Monoclinic In3Al5P8 from first principles

The starting structure is that of AlP (F-43m), with 3/8 of the Al replaced by In in one ordered arrangement.

PBEsol: plane-wave DFT (our DFT code), gave the structure
HSE06@PBE: hybrid DFT (GPAW), at the PBEsol geometry
PET-OMat-S: machine-learned potential, relaxed for itself

Computing times, on virtual CPUs of a shared Intel Xeon (Granite Rapids) server
Method | k-points | One run
PBEsol (our DFT code) | 6×4×6 | 2.5 min on 2 CPUs
r2SCAN (our DFT code) | 6×4×6 | 4.2 min on 1 CPU
HSE06@PBE (GPAW) | 3×2×3 | not given
PET-OMat-S | n/a | under 1 s on 1 CPU
One run is the wall time to compute the 16-atom cell from scratch, at fixed geometry with those k-points, plus any analysis of its bands, orbitals and charges, which differs between methods.

The HSE06@PBE k-mesh misses a band edge, which was reached by a step of 0.53 eV along the PBEsol bands. The formation energy's elemental references include orthorhombic P.

data_In3Al5P8
_symmetry_space_group_name_H-M 'Cm'
_symmetry_Int_Tables_number 8
_cell_length_a 26.031
_cell_length_b 3.974
_cell_length_c 6.876
_cell_angle_alpha 90
_cell_angle_beta 95.02
_cell_angle_gamma 90
loop_
_atom_site_label
_atom_site_fract_x
_atom_site_fract_y
_atom_site_fract_z
Al1 0.4983 0 0.5046
Al2 0.6292 0 0.8728
Al3 0.7488 0 0.2502
Al4 0.8728 0 0.6223
Al5 0.2515 0 0.7497
P1 0.0261 0 0.3562
P2 0.538 0 0.827
P3 0.6578 0 0.2076
P4 0.7805 0 0.5912
P5 0.9047 0 0.9517
P6 0.1603 0 0.7322
P7 0.2762 0 0.0942
P8 0.4064 0 0.4884
In1 0.0018 0 0.9924
In2 0.1238 0 0.3793
In3 0.3738 0 0.1302

Method | Band gap (eV) | Formation energy (eV/atom) | Volume per atom (Å³) | Bulk modulus (GPa)
PBEsol | 1.38 | −0.428 | 22.14 | n/a
HSE06@PBE | 2.21 | n/a | n/a | n/a
PET-OMat-S | n/a | −0.468 | 22.75 | 73

In PBEsol the gap is indirect; the valence edge is mainly P p; the conduction edge is mainly Al p, P s and In p.

At 0 K, PET-OMat-S finds no imaginary vibration in a supercell of 64 atoms.